Relaxed structures: InTaP2O8

In InTaP2O8, every Ta atom was replaced by Nb or Sb. Each began in the structure of InTaP2O8, and the atoms and the lattice relaxed within its symmetry.

InTaP2O8 (C2/m), unstable to distortion according to a learned potential, relaxed in PBEsol (VASP):
{"group": "C2/m", "cell": {"a": 8.673, "b": 5.246, "c": 8.274, "beta": 91.23}, "sites": [["In", "2a", 0, 0, 0], ["O", "4i", 0.1937, 0.5, 0.1193], ["O", "4i", 0.2099, 0, 0.5855], ["O", "8j", 0.0517, 0.2626, 0.3394], ["P", "4i", 0.15, 0.5, 0.2922], ["Ta", "2c", 0, 0, 0.5]]}

InTaP2O8 (C2/m), unstable to distortion according to a learned potential, relaxed in r2SCAN (VASP):
{"group": "C2/m", "cell": {"a": 8.619, "b": 5.239, "c": 8.345, "beta": 91.68}, "sites": [["In", "2a", 0, 0, 0], ["O", "4i", 0.1923, 0.5, 0.1259], ["O", "4i", 0.213, 0, 0.5822], ["O", "8j", 0.0491, 0.2637, 0.3403], ["P", "4i", 0.1476, 0.5, 0.2954], ["Ta", "2c", 0, 0, 0.5]]}

InNbP2O8 (C2/m), unstable to distortion according to a learned potential, relaxed in PBEsol (VASP):
{"group": "C2/m", "cell": {"a": 8.664, "b": 5.25, "c": 8.224, "beta": 91.48}, "sites": [["In", "2a", 0, 0, 0], ["Nb", "2c", 0, 0, 0.5], ["O", "4i", 0.1926, 0.5, 0.1172], ["O", "4i", 0.2095, 0, 0.586], ["O", "8j", 0.0511, 0.2626, 0.3387], ["P", "4i", 0.1491, 0.5, 0.2911]]}

InNbP2O8 (C2/m), unstable to distortion according to a learned potential, relaxed in r2SCAN (VASP):
{"group": "C2/m", "cell": {"a": 8.615, "b": 5.246, "c": 8.3, "beta": 91.87}, "sites": [["In", "2a", 0, 0, 0], ["Nb", "2c", 0, 0, 0.5], ["O", "4i", 0.1915, 0.5, 0.124], ["O", "4i", 0.2127, 0, 0.5827], ["O", "8j", 0.0486, 0.2638, 0.3395], ["P", "4i", 0.1469, 0.5, 0.2942]]}

InSbP2O8 (C2/m), relaxed in PBEsol (VASP):
{"group": "C2/m", "cell": {"a": 8.151, "b": 5.223, "c": 8.345, "beta": 92.94}, "sites": [["In", "2a", 0, 0, 0], ["O", "4i", 0.2008, 0.5, 0.142], ["O", "4i", 0.239, 0, 0.5462], ["O", "8j", 0.0227, 0.2592, 0.329], ["P", "4i", 0.1361, 0.5, 0.3053], ["Sb", "2c", 0, 0, 0.5]]}

InSbP2O8 (C2/m), relaxed in r2SCAN (VASP):
{"group": "C2/m", "cell": {"a": 8.128, "b": 5.203, "c": 8.406, "beta": 93.47}, "sites": [["In", "2a", 0, 0, 0], ["O", "4i", 0.1971, 0.5, 0.1466], ["O", "4i", 0.2377, 0, 0.5476], ["O", "8j", 0.0225, 0.2601, 0.3327], ["P", "4i", 0.1344, 0.5, 0.3076], ["Sb", "2c", 0, 0, 0.5]]}
